RbAgHgTe2 (I-4m2)

The starting structure is a calculated one, made by putting other elements into a structure from the Materials Project or the Crystallography Open Database and relaxing it with the learned potential PET-OMat.

How was it computed?
The geometry is from HSE06 (VASP, 450 eV cutoff) under symmetry constraints. Values from r2SCAN (VASP) and the machine-learned potential PET-OMAD-S follow a separate relaxation.

Computing times, on virtual CPUs of a shared Intel Xeon server
Method | k-points | One run
HSE06 (VASP) | 4×4×4 | not given
r2SCAN (VASP) | 5×5×5 | not given
mBEEF (VASP) | 5×5×5 | not given
SCAN (GPAW) | 5×5×5 | 6.2 min on 2 CPUs
SCAN0 (VASP) | 3×3×3 | not given
PET-OMAD-S | n/a | under 1 s on 1 CPU
One run is the wall time to compute the 5-atom cell from scratch, at fixed geometry with those k-points, plus any analysis of its bands, orbitals and charges, which differs between methods. Semilocal runs correct the energies, forces and stresses of HSE06 (VASP) for a coarse k-mesh, and a single run's time leaves them out.

Spin-orbit coupling is left out of the properties listed below, though the crystal holds Hg and Te. The HSE06 k-mesh is coarse, which can put its gap about 0.05 eV off.

Where are the atoms?
The crystal is tetragonal (I-4m2). Its primitive cell in JSON:
{"lattice_angstrom": [[-4.6219, 0.0, 0.0], [0.0, 4.6219, 0.0], [2.3109, -2.3109, -7.7649]], "species": ["Rb", "Ag", "Te", "Te", "Hg"], "fractional": [[0.0, 0.0, 0.0], [0.25, 0.75, 0.5], [0.6354, 0.6354, 0.2708], [0.3646, 0.3646, 0.7292], [0.75, 0.25, 0.5]]}

What does the calculation predict?
Property | HSE06 | r2SCAN | PET-OMAD-S
Band gap (eV) | 0.87 | 0.45 | n/a
Formation energy (eV/atom) | −0.554 | −0.528 | −0.411
Volume per atom (Å³) | 33.17 | 32.79 | 30.99
Harmonic-mean electron mass (m_e) | n/a | 0.114 | n/a

In HSE06 the gap is indirect; the valence edge is mainly Te p; the conduction edge is mainly Hg s, Te s and Te p. SCAN0 typically makes a semiconductor's gap 0.7 eV too wide. The hybrid SCAN0 in the program VASP disagrees on the band gap, giving 1.53 eV. Local-orbital LDA in the program PySCF disagrees on the band gap, giving 0.00 eV.

What is known of its stability?
At 0 K, PBEsol in the program VASP finds a vibration that is very soft or unstable.